Relaxed structures: AlB7N8

Biaxial strain was applied to AlB7N8 in the (001) plane. Positive strain is tensile. Indices refer to the conventional cell of the ordered crystal (Cm). On the cubic axes of the simpler crystal in which B and Al aren't told apart, (001) is of the type {331}. The atoms and the rest of the lattice relaxed, so that the only stress is the imposed one.

AlB7N8 (Cm), +1% biaxial strain in the (001) plane, relaxed in PBE (VASP):
{"group": "Cm", "cell": {"a": 11.654, "b": 2.655, "c": 8.766, "beta": 128.82}, "sites": [["Al", "2a", 0.1238, 0, 0.3755], ["B", "2a", 0.0028, 0, 0.9966], ["B", "2a", 0.1261, 0.5, 0.8733], ["B", "2a", 0.2512, 0.5, 0.2405], ["B", "2a", 0.2546, 0, 0.7572], ["B", "2a", 0.3692, 0, 0.1197], ["B", "2a", 0.3822, 0.5, 0.6367], ["B", "2a", 0.4925, 0, 0.4999], ["N", "2a", 0.0062, 0.5, 0.3366], ["N", "2a", 0.0349, 0, 0.8435], ["N", "2a", 0.1569, 0.5, 0.7187], ["N", "2a", 0.1605, 0, 0.2017], ["N", "2a", 0.2784, 0.5, 0.0844], ["N", "2a", 0.2986, 0, 0.6206], ["N", "2a", 0.4021, 0.5, 0.4716], ["N", "2a", 0.4101, 0, 0.9736]]}

AlB7N8 (Cm), +2% biaxial strain in the (001) plane, relaxed in PBE (VASP):
{"group": "Cm", "cell": {"a": 11.769, "b": 2.681, "c": 8.783, "beta": 129.16}, "sites": [["Al", "2a", 0.1227, 0, 0.3747], ["B", "2a", 0.0032, 0, 0.9969], ["B", "2a", 0.1262, 0.5, 0.8732], ["B", "2a", 0.2515, 0.5, 0.2412], ["B", "2a", 0.255, 0, 0.7572], ["B", "2a", 0.369, 0, 0.1198], ["B", "2a", 0.3821, 0.5, 0.6361], ["B", "2a", 0.4928, 0, 0.5001], ["N", "2a", 0.0063, 0.5, 0.3369], ["N", "2a", 0.0347, 0, 0.8433], ["N", "2a", 0.1569, 0.5, 0.7186], ["N", "2a", 0.1607, 0, 0.2023], ["N", "2a", 0.2782, 0.5, 0.0846], ["N", "2a", 0.2985, 0, 0.62], ["N", "2a", 0.4022, 0.5, 0.4714], ["N", "2a", 0.4101, 0, 0.9738]]}

AlB7N8 (Cm), +3% biaxial strain in the (001) plane, relaxed in PBE (VASP):
{"group": "Cm", "cell": {"a": 11.885, "b": 2.707, "c": 8.802, "beta": 129.49}, "sites": [["Al", "2a", 0.1217, 0, 0.3739], ["B", "2a", 0.0037, 0, 0.9971], ["B", "2a", 0.1263, 0.5, 0.8732], ["B", "2a", 0.2518, 0.5, 0.2417], ["B", "2a", 0.2554, 0, 0.7572], ["B", "2a", 0.3688, 0, 0.1199], ["B", "2a", 0.382, 0.5, 0.6356], ["B", "2a", 0.4931, 0, 0.5003], ["N", "2a", 0.0064, 0.5, 0.3371], ["N", "2a", 0.0345, 0, 0.8431], ["N", "2a", 0.1567, 0.5, 0.7185], ["N", "2a", 0.1609, 0, 0.2028], ["N", "2a", 0.278, 0.5, 0.0849], ["N", "2a", 0.2983, 0, 0.6195], ["N", "2a", 0.4023, 0.5, 0.4712], ["N", "2a", 0.41, 0, 0.974]]}

AlB7N8 (Cm), +3% biaxial strain in the (001) plane, other dimensions held, relaxed in PBE (VASP):
{"group": "Cm", "cell": {"a": 11.885, "b": 2.707, "c": 8.855, "beta": 129.32}, "sites": [["Al", "2a", 0.3777, 0.5, 0.6256], ["B", "2a", 0.0071, 0.5, 0.5001], ["B", "2a", 0.1177, 0, 0.3638], ["B", "2a", 0.131, 0.5, 0.8799], ["B", "2a", 0.2447, 0.5, 0.2427], ["B", "2a", 0.2486, 0, 0.7588], ["B", "2a", 0.3737, 0, 0.1267], ["B", "2a", 0.4965, 0.5, 0.003], ["N", "2a", 0.0901, 0.5, 0.0263], ["N", "2a", 0.0978, 0, 0.5288], ["N", "2a", 0.2017, 0.5, 0.3803], ["N", "2a", 0.2219, 0, 0.9152], ["N", "2a", 0.3394, 0.5, 0.7977], ["N", "2a", 0.3432, 0, 0.2813], ["N", "2a", 0.4654, 0.5, 0.1568], ["N", "2a", 0.4935, 0, 0.663]]}
